Relaxed structures: GaAl2AsSb2

One point defect at a time was put into GaAl2AsSb2: Al vacancy (next to 1 As and 3 Sb); Sb-on-Al antisite (next to 1 As and 3 Sb); Ga-on-As antisite. The perfect cell has 36 atoms. Its lattice was held, and the atoms relaxed.

GaAl2AsSb2 (Cm), relaxed in r2SCAN (VASP):
{"group": "Cm", "cell": {"a": 14.072, "b": 4.246, "c": 5.994, "beta": 115.17}, "sites": [["Al", "2a", 0.0094, 0, 0.9968], ["Al", "2a", 0.1666, 0.5, 0.6907], ["As", "2a", 0.167, 0, 0.915], ["Ga", "2a", 0.3244, 0, 0.3133], ["Sb", "2a", 0.0009, 0.5, 0.2527], ["Sb", "2a", 0.3317, 0.5, 0.5814]]}

A neutral Al vacancy (next to 1 As and 3 Sb) in GaAl2AsSb2 (Cm), 36-atom cell, relaxed in r2SCAN (VASP):
35
Lattice="4.4822 -6.3683 5.4289 4.4822 6.3683 5.4289 -5.1074 0 10.8453" pbc="T T T"
Sb 1.207 0 2.037
Ga 0.749 -2.06 3.656
Ga 0.749 2.06 3.656
Al 4.35 -2.224 5.448
Al 4.35 2.224 5.448
As 1.915 -2.131 5.864
As 1.915 2.131 5.864
Al 1.377 0 7.076
Sb 5.789 -2.117 7.705
Sb -1.226 0 7.694
Sb 5.789 2.117 7.705
Ga -1.869 -2.092 9.193
Ga 5.196 0 9.201
Ga -1.869 2.092 9.193
Sb 2.582 -4.247 9.458
Sb 2.544 0 9.478
Sb 2.582 4.247 9.458
Al 1.794 -2.137 10.865
Al 1.794 2.137 10.865
As -0.625 -2.13 11.342
As 6.431 0 11.302
As -0.625 2.13 11.342
Al 5.832 -2.091 12.503
Al -1.25 0 12.536
Al 5.832 2.091 12.503
Al -1.179 -4.277 12.575
Al -1.179 4.277 12.575
Sb 3.199 -2.132 13.145
Sb 3.199 2.132 13.145
Ga 2.621 0 14.59
Sb -0.019 0 14.921
Sb -0.004 -4.498 15.006
Sb -0.004 4.498 15.006
Al 6.285 0 16.286
As 3.854 0 16.735

A neutral Al vacancy (next to 1 As and 3 Sb) in GaAl2AsSb2 (Cm), 36-atom cell, relaxed in PBEsol (VASP):
35
Lattice="4.4732 -6.3601 5.4154 4.4732 6.3601 5.4154 -5.0954 0 10.8169" pbc="T T T"
Sb 1.165 0 1.919
Ga 0.736 -2.054 3.607
Ga 0.736 2.054 3.607
Al 4.342 -2.218 5.417
Al 4.342 2.218 5.417
As 1.9 -2.123 5.822
As 1.9 2.123 5.822
Al 1.367 0 7.053
Sb 5.772 -2.097 7.683
Sb -1.232 0 7.706
Sb 5.772 2.097 7.683
Ga -1.89 -2.107 9.189
Ga 5.191 0 9.218
Ga -1.89 2.107 9.189
Sb 2.574 -4.244 9.412
Sb 2.574 4.244 9.412
Sb 2.547 0 9.453
Al 1.794 -2.138 10.839
Al 1.794 2.138 10.839
As 6.583 0 11.227
As -0.624 -2.145 11.329
As -0.624 2.145 11.329
Al 5.823 -2.063 12.432
Al 5.823 2.063 12.432
Al -1.257 0 12.491
Al -1.165 -4.282 12.593
Al -1.165 4.282 12.593
Sb 3.204 -2.133 13.114
Sb 3.204 2.133 13.114
Ga 2.615 0 14.55
Sb -0.021 0 14.877
Sb -0.023 -4.567 15.069
Sb -0.023 4.567 15.069
Al 6.282 0 16.252
As 3.847 0 16.708

A neutral Sb-on-Al antisite (next to 1 As and 3 Sb) in GaAl2AsSb2 (Cm), 36-atom cell, relaxed in r2SCAN (VASP):
36
Lattice="4.4822 -6.3683 5.4289 4.4822 6.3683 5.4289 -5.1074 0 10.8453" pbc="T T T"
Sb 1.575 0 2.514
Ga 0.757 -2.147 3.755
Ga 0.757 2.147 3.755
Al 4.336 -2.124 5.449
Al 4.336 2.124 5.449
As 1.917 -2.151 5.918
As 1.917 2.151 5.918
Al 1.313 0 7.061
Sb 5.784 -2.121 7.69
Sb -1.266 0 7.669
Sb 5.784 2.121 7.69
Ga -1.798 -2.111 9.136
Ga 5.069 0 9.083
Ga -1.798 2.111 9.136
Sb 2.464 0 9.436
Sb 2.593 -4.265 9.455
Sb 2.593 4.265 9.455
Al 1.806 -2.146 10.845
Al 1.806 2.146 10.845
Sb 8.748 0 11.01
As -0.616 -2.134 11.296
As 5.965 0 11.331
As -0.616 2.134 11.296
Al -1.057 0 12.531
Al 5.774 -2.126 12.555
Al 5.774 2.126 12.555
Sb 3.201 -2.129 13.131
Sb 3.201 2.129 13.131
Ga 2.666 0 14.595
Sb 0.064 -4.156 14.816
Sb 0.064 4.156 14.816
Sb 0.054 0 14.933
Al 6.289 0 16.283
As 3.879 0 16.731
Al 3.275 -2.11 17.92
Al 3.275 2.11 17.92

A neutral Sb-on-Al antisite (next to 1 As and 3 Sb) in GaAl2AsSb2 (Cm), 36-atom cell, relaxed in PBEsol (VASP):
36
Lattice="4.4732 -6.3601 5.4154 4.4732 6.3601 5.4154 -5.0954 0 10.8169" pbc="T T T"
Sb 1.562 0 2.508
Ga 0.747 -2.149 3.743
Ga 0.747 2.149 3.743
Al 4.323 -2.122 5.434
Al 4.323 2.122 5.434
As 1.907 -2.148 5.899
As 1.907 2.148 5.899
Al 1.313 0 7.037
Sb 5.769 -2.117 7.672
Sb -1.261 0 7.652
Sb 5.769 2.117 7.672
Ga -1.786 -2.109 9.11
Ga 5.066 0 9.058
Ga -1.786 2.109 9.11
Sb 2.59 -4.26 9.437
Sb 2.467 0 9.412
Sb 2.59 4.26 9.437
Al 1.805 -2.141 10.819
Al 1.805 2.141 10.819
Sb 8.738 0 10.978
As -0.617 -2.136 11.268
As 5.984 0 11.305
As -0.617 2.136 11.268
Al 5.768 -2.128 12.532
Al -1.054 0 12.485
Al 5.768 2.128 12.532
Sb 3.193 -2.119 13.1
Sb 3.193 2.119 13.1
Ga 2.652 0 14.56
Sb 0.073 -4.149 14.776
Sb 0.073 4.149 14.776
Sb 0.044 0 14.889
Al 6.275 0 16.246
As 3.865 0 16.689
Al 3.265 -2.105 17.875
Al 3.265 2.105 17.875

A neutral Ga-on-As antisite in GaAl2AsSb2 (Cm), 36-atom cell, relaxed in r2SCAN (VASP):
36
Lattice="4.4822 -6.3683 5.4289 4.4822 6.3683 5.4289 -5.1074 0 10.8453" pbc="T T T"
Sb 1.332 0 2.326
Ga 0.706 -2.149 3.727
Ga 0.706 2.149 3.727
Al 4.347 -2.115 5.425
Al 4.347 2.115 5.425
As 1.925 -2.069 5.869
As 1.925 2.069 5.869
Al 1.448 -4.179 7.062
Al 1.315 0 7.081
Al 1.448 4.179 7.062
Sb 5.749 -2.102 7.687
Sb -1.283 0 7.69
Sb 5.749 2.102 7.687
Ga -1.84 -2.127 9.151
Ga 5.153 0 9.201
Ga -1.84 2.127 9.151
Sb 2.507 0 9.448
Sb 2.557 -4.226 9.496
Sb 2.557 4.226 9.496
Al 1.794 -2.106 10.887
Al 1.794 2.106 10.887
Al 8.846 0 10.981
As -0.645 -2.131 11.318
Ga 6.293 0 11.32
As -0.645 2.131 11.318
Al -1.184 0 12.525
Sb 3.282 -2.116 13.115
Sb 3.282 2.116 13.115
Ga 2.686 0 14.567
Sb -0.02 -4.266 14.91
Sb 0.049 0 14.885
Sb -0.02 4.266 14.91
Al 6.26 0 16.279
As 3.841 0 16.742
Al 3.247 -2.11 17.958
Al 3.247 2.11 17.958

A neutral Ga-on-As antisite in GaAl2AsSb2 (Cm), 36-atom cell, relaxed in PBEsol (VASP):
36
Lattice="4.4732 -6.3601 5.4154 4.4732 6.3601 5.4154 -5.0954 0 10.8169" pbc="T T T"
Sb 1.327 0 2.323
Ga 0.706 -2.147 3.715
Ga 0.706 2.147 3.715
Al 4.342 -2.114 5.404
Al 4.342 2.114 5.404
As 1.919 -2.066 5.851
As 1.919 2.066 5.851
Al 1.455 -4.178 7.045
Al 1.455 4.178 7.045
Al 1.307 0 7.063
Sb 5.732 -2.097 7.669
Sb -1.285 0 7.673
Sb 5.732 2.097 7.669
Ga -1.836 -2.127 9.123
Ga -1.836 2.127 9.123
Ga 5.144 0 9.175
Sb 2.506 0 9.421
Sb 2.558 -4.218 9.474
Sb 2.558 4.218 9.474
Al 1.794 -2.1 10.865
Al 1.794 2.1 10.865
Al 8.805 0 10.962
As -0.648 -2.13 11.286
Ga 6.268 0 11.294
As -0.648 2.13 11.286
Al -1.181 0 12.491
Sb 3.285 -2.112 13.084
Sb 3.285 2.112 13.084
Ga 2.689 0 14.529
Sb 0.061 0 14.842
Sb -0.014 -4.27 14.873
Sb -0.014 4.27 14.873
Al 6.249 0 16.236
As 3.83 0 16.702
Al 3.239 -2.107 17.916
Al 3.239 2.107 17.916
